Relaxed structures: TaWIr6

In TaWIr6, every Ta atom was replaced by Ti or Zr. Each began in the structure of TaWIr6, and the atoms and the lattice relaxed within its symmetry.

TaWIr6 (P4/mmm), relaxed in r2SCAN+rVV10 (VASP):
{"group": "P4/mmm", "cell": {"a": 5.494, "c": 3.878}, "sites": [["Ir", "2f", 0, 0.5, 0], ["Ir", "4k", 0.254, 0.254, 0.5], ["Ta", "1a", 0, 0, 0], ["W", "1c", 0.5, 0.5, 0]]}

TaWIr6 (P4/mmm), relaxed in mBEEF (VASP):
{"group": "P4/mmm", "cell": {"a": 5.427, "c": 3.832}, "sites": [["Ir", "2f", 0, 0.5, 0], ["Ir", "4k", 0.2536, 0.2536, 0.5], ["Ta", "1a", 0, 0, 0], ["W", "1c", 0.5, 0.5, 0]]}

TaWIr6 (P4/mmm), relaxed in LDA (SIESTA):
{"group": "P4/mmm", "cell": {"a": 5.446, "c": 3.846}, "sites": [["Ir", "2f", 0, 0.5, 0], ["Ir", "4k", 0.2532, 0.2532, 0.5], ["Ta", "1a", 0, 0, 0], ["W", "1c", 0.5, 0.5, 0]]}

TiWIr6 (P4/mmm), relaxed in PBEsol (our DFT code):
{"group": "P4/mmm", "cell": {"a": 5.434, "c": 3.847}, "sites": [["Ir", "2f", 0, 0.5, 0], ["Ir", "4k", 0.2515, 0.2515, 0.5], ["Ti", "1a", 0, 0, 0], ["W", "1c", 0.5, 0.5, 0]]}

TiWIr6 (P4/mmm), relaxed in r2SCAN+rVV10 (VASP):
{"group": "P4/mmm", "cell": {"a": 5.452, "c": 3.86}, "sites": [["Ir", "2f", 0, 0.5, 0], ["Ir", "4k", 0.2519, 0.2519, 0.5], ["Ti", "1a", 0, 0, 0], ["W", "1c", 0.5, 0.5, 0]]}

TiWIr6 (P4/mmm), relaxed in mBEEF (VASP):
{"group": "P4/mmm", "cell": {"a": 5.39, "c": 3.817}, "sites": [["Ir", "2f", 0, 0.5, 0], ["Ir", "4k", 0.2521, 0.2521, 0.5], ["Ti", "1a", 0, 0, 0], ["W", "1c", 0.5, 0.5, 0]]}

ZrWIr6 (P4/mmm), relaxed in PBEsol (our DFT code):
{"group": "P4/mmm", "cell": {"a": 5.514, "c": 3.883}, "sites": [["Ir", "2f", 0, 0.5, 0], ["Ir", "4k", 0.2573, 0.2573, 0.5], ["W", "1c", 0.5, 0.5, 0], ["Zr", "1a", 0, 0, 0]]}

ZrWIr6 (P4/mmm), relaxed in r2SCAN+rVV10 (VASP):
{"group": "P4/mmm", "cell": {"a": 5.536, "c": 3.896}, "sites": [["Ir", "2f", 0, 0.5, 0], ["Ir", "4k", 0.2579, 0.2579, 0.5], ["W", "1c", 0.5, 0.5, 0], ["Zr", "1a", 0, 0, 0]]}

ZrWIr6 (P4/mmm), relaxed in mBEEF (VASP):
{"group": "P4/mmm", "cell": {"a": 5.476, "c": 3.852}, "sites": [["Ir", "2f", 0, 0.5, 0], ["Ir", "4k", 0.2582, 0.2582, 0.5], ["W", "1c", 0.5, 0.5, 0], ["Zr", "1a", 0, 0, 0]]}

ZrWIr6 (P4/mmm), relaxed in LDA (SIESTA):
{"group": "P4/mmm", "cell": {"a": 5.483, "c": 3.864}, "sites": [["Ir", "2f", 0, 0.5, 0], ["Ir", "4k", 0.257, 0.257, 0.5], ["W", "1c", 0.5, 0.5, 0], ["Zr", "1a", 0, 0, 0]]}

ZrWIr6 (P4/mmm), held on the lattice of TaWIr6, relaxed in r2SCAN (our DFT code):
{"group": "P4/mmm", "cell": {"a": 5.496, "c": 3.881}, "sites": [["Ir", "2f", 0, 0.5, 0], ["Ir", "4k", 0.2573, 0.2573, 0.5], ["W", "1c", 0.5, 0.5, 0], ["Zr", "1a", 0, 0, 0]]}

ZrWIr6 (P4/mmm), held on the lattice of TaWIr6, relaxed in PBEsol (our DFT code):
{"group": "P4/mmm", "cell": {"a": 5.476, "c": 3.867}, "sites": [["Ir", "2f", 0, 0.5, 0], ["Ir", "4k", 0.2567, 0.2567, 0.5], ["W", "1c", 0.5, 0.5, 0], ["Zr", "1a", 0, 0, 0]]}

ZrWIr6 (P4/mmm), held on the lattice of TaWIr6, relaxed in r2SCAN+rVV10 (VASP):
{"group": "P4/mmm", "cell": {"a": 5.494, "c": 3.878}, "sites": [["Ir", "2f", 0, 0.5, 0], ["Ir", "4k", 0.2573, 0.2573, 0.5], ["W", "1c", 0.5, 0.5, 0], ["Zr", "1a", 0, 0, 0]]}

ZrWIr6 (P4/mmm), held on the lattice of TaWIr6, relaxed in mBEEF (VASP):
{"group": "P4/mmm", "cell": {"a": 5.427, "c": 3.832}, "sites": [["Ir", "2f", 0, 0.5, 0], ["Ir", "4k", 0.2574, 0.2574, 0.5], ["W", "1c", 0.5, 0.5, 0], ["Zr", "1a", 0, 0, 0]]}
